Relaxed structures: Ni8Ge3Si5

A uniaxial stress strained Ni8Ge3Si5 along [010]. Positive strain is tensile. Indices refer to the conventional cell of the ordered crystal (Cm). The atoms and the rest of the lattice relaxed, so that the only stress is the imposed one.

Ni8Ge3Si5 (Cm), -0.8% uniaxial strain along [010], relaxed in PBEsol (VASP):
{"group": "Cm", "cell": {"a": 11.261, "b": 6.67, "c": 5.236, "beta": 90.04}, "sites": [["Ge", "2a", 0.1679, 0, 0.8176], ["Ge", "2a", 0.3316, 0, 0.3168], ["Ge", "2a", 0.3335, 0.5, 0.3185], ["Ni", "2a", 0.031, 0, 0.4882], ["Ni", "2a", 0.0318, 0.5, 0.4958], ["Ni", "2a", 0.4705, 0.5, 0.9899], ["Ni", "2a", 0.4711, 0, 0.9882], ["Ni", "4b", 0.2161, 0.255, 0.5108], ["Ni", "4b", 0.2812, 0.2564, 0.002], ["Si", "2a", 0.1647, 0.5, 0.8201], ["Si", "4b", 0.0832, 0.2526, 0.1844], ["Si", "4b", 0.4184, 0.2509, 0.6853]]}

Ni8Ge3Si5 (Cm), -1.6% uniaxial strain along [010], relaxed in PBEsol (VASP):
{"group": "Cm", "cell": {"a": 11.297, "b": 6.616, "c": 5.256, "beta": 90.04}, "sites": [["Ge", "2a", 0.1672, 0, 0.8174], ["Ge", "2a", 0.3323, 0, 0.3165], ["Ge", "2a", 0.3345, 0.5, 0.3183], ["Ni", "2a", 0.0311, 0, 0.4885], ["Ni", "2a", 0.0317, 0.5, 0.4962], ["Ni", "2a", 0.4705, 0.5, 0.9902], ["Ni", "2a", 0.4709, 0, 0.9884], ["Ni", "4b", 0.2161, 0.2553, 0.5106], ["Ni", "4b", 0.2813, 0.2567, 0.0016], ["Si", "2a", 0.1639, 0.5, 0.82], ["Si", "4b", 0.0839, 0.2527, 0.1846], ["Si", "4b", 0.4176, 0.251, 0.6855]]}

Ni8Ge3Si5 (Cm), -2.4% uniaxial strain along [010], relaxed in PBEsol (VASP):
{"group": "Cm", "cell": {"a": 11.333, "b": 6.563, "c": 5.28, "beta": 90.04}, "sites": [["Ge", "2a", 0.1666, 0, 0.8171], ["Ge", "2a", 0.3328, 0, 0.3162], ["Ge", "2a", 0.3354, 0.5, 0.3181], ["Ni", "2a", 0.0313, 0, 0.4888], ["Ni", "2a", 0.0317, 0.5, 0.4966], ["Ni", "2a", 0.4706, 0.5, 0.9905], ["Ni", "2a", 0.4708, 0, 0.9886], ["Ni", "4b", 0.2161, 0.2557, 0.5104], ["Ni", "4b", 0.2812, 0.2571, 0.0012], ["Si", "2a", 0.163, 0.5, 0.8198], ["Si", "4b", 0.0847, 0.2529, 0.1849], ["Si", "4b", 0.4169, 0.251, 0.6856]]}

Ni8Ge3Si5 (Cm), -2.4% uniaxial strain along [010], other dimensions held, relaxed in PBEsol (VASP):
{"group": "Cm", "cell": {"a": 11.231, "b": 6.563, "c": 5.216, "beta": 90.04}, "sites": [["Ge", "2a", 0.1672, 0, 0.8185], ["Ge", "2a", 0.3322, 0, 0.3174], ["Ge", "2a", 0.3346, 0.5, 0.3194], ["Ni", "2a", 0.0316, 0, 0.4877], ["Ni", "2a", 0.032, 0.5, 0.4953], ["Ni", "2a", 0.4702, 0.5, 0.9895], ["Ni", "2a", 0.4704, 0, 0.9877], ["Ni", "4b", 0.2158, 0.2553, 0.5113], ["Ni", "4b", 0.2817, 0.2566, 0.0024], ["Si", "2a", 0.1638, 0.5, 0.8209], ["Si", "4b", 0.084, 0.2528, 0.1837], ["Si", "4b", 0.4176, 0.251, 0.6845]]}
